Relaxed structures: InGe2SbS5

Biaxial strain was applied to a sheet of InGe2SbS5 in its plane. Positive strain is tensile. Only the atoms relaxed in the strained cells.

A sheet of InGe2SbS5, unstable to distortion according to a learned potential, relaxed in r2SCAN:
9
Lattice="3.8448 0 0 -1.9224 3.3297 0 0 0 25.6953" pbc="T T F"
S 1.922 1.11 6.561
In 0 0 7.76
S 0 2.22 9.548
Ge 1.922 1.11 11.075
S 0 0 12.62
Ge 0 2.22 14.183
S 1.922 1.11 15.709
Sb 0 0 17.567
S 0 2.22 19.005

A sheet of InGe2SbS5, +1.2% biaxial strain in its plane, relaxed in r2SCAN:
9
Lattice="3.8907 0 0 -1.9454 3.3695 0 0 0 25.6953" pbc="T T F"
S 1.945 1.123 6.628
In 0 0 7.802
S 0 2.246 9.58
Ge 1.945 1.123 11.09
S 0 0 12.62
Ge 0 2.246 14.168
S 1.945 1.123 15.682
Sb 0 0 17.521
S 0 2.246 18.936

A sheet of InGe2SbS5, +1.2% biaxial strain in its plane, relaxed in PBE:
9
Lattice="3.9195 0 0 -1.9597 3.3944 0 0 0 25.6953" pbc="T T F"
S 1.96 1.131 6.579
In 0 0 7.769
S 0 2.263 9.566
Ge 1.96 1.131 11.079
S 0 0 12.623
Ge 0 2.263 14.182
S 1.96 1.131 15.706
Sb 0 0 17.551
S 0 2.263 18.973

A sheet of InGe2SbS5, +2.4% biaxial strain in its plane, relaxed in r2SCAN:
9
Lattice="3.9369 0 0 -1.9684 3.4094 0 0 0 25.6953" pbc="T T F"
S 1.968 1.136 6.695
In 0 0 7.844
S 0 2.273 9.611
Ge 1.968 1.136 11.105
S 0 0 12.62
Ge 0 2.273 14.154
S 1.968 1.136 15.654
Sb 0 0 17.476
S 0 2.273 18.868

A sheet of InGe2SbS5, +2.4% biaxial strain in its plane, relaxed in PBE:
9
Lattice="3.966 0 0 -1.983 3.4346 0 0 0 25.6953" pbc="T T F"
S 1.983 1.145 6.647
In 0 0 7.812
S 0 2.29 9.598
Ge 1.983 1.145 11.094
S 0 0 12.622
Ge 0 2.29 14.167
S 1.983 1.145 15.677
Sb 0 0 17.505
S 0 2.29 18.904

A sheet of InGe2SbS5, +3.6% biaxial strain in its plane, relaxed in r2SCAN:
9
Lattice="3.983 0 0 -1.9915 3.4494 0 0 0 25.6953" pbc="T T F"
S 1.991 1.15 6.763
In 0 0 7.887
S 0 2.3 9.643
Ge 1.991 1.15 11.12
S 0 0 12.62
Ge 0 2.3 14.139
S 1.991 1.15 15.625
Sb 0 0 17.431
S 0 2.3 18.799

A sheet of InGe2SbS5, +3.6% biaxial strain in its plane, relaxed in PBE:
9
Lattice="4.0124 0 0 -2.0062 3.4749 0 0 0 25.6953" pbc="T T F"
S 2.006 1.158 6.716
In 0 0 7.856
S 0 2.317 9.631
Ge 2.006 1.158 11.11
S 0 0 12.622
Ge 0 2.317 14.152
S 2.006 1.158 15.648
Sb 0 0 17.46
S 0 2.317 18.834
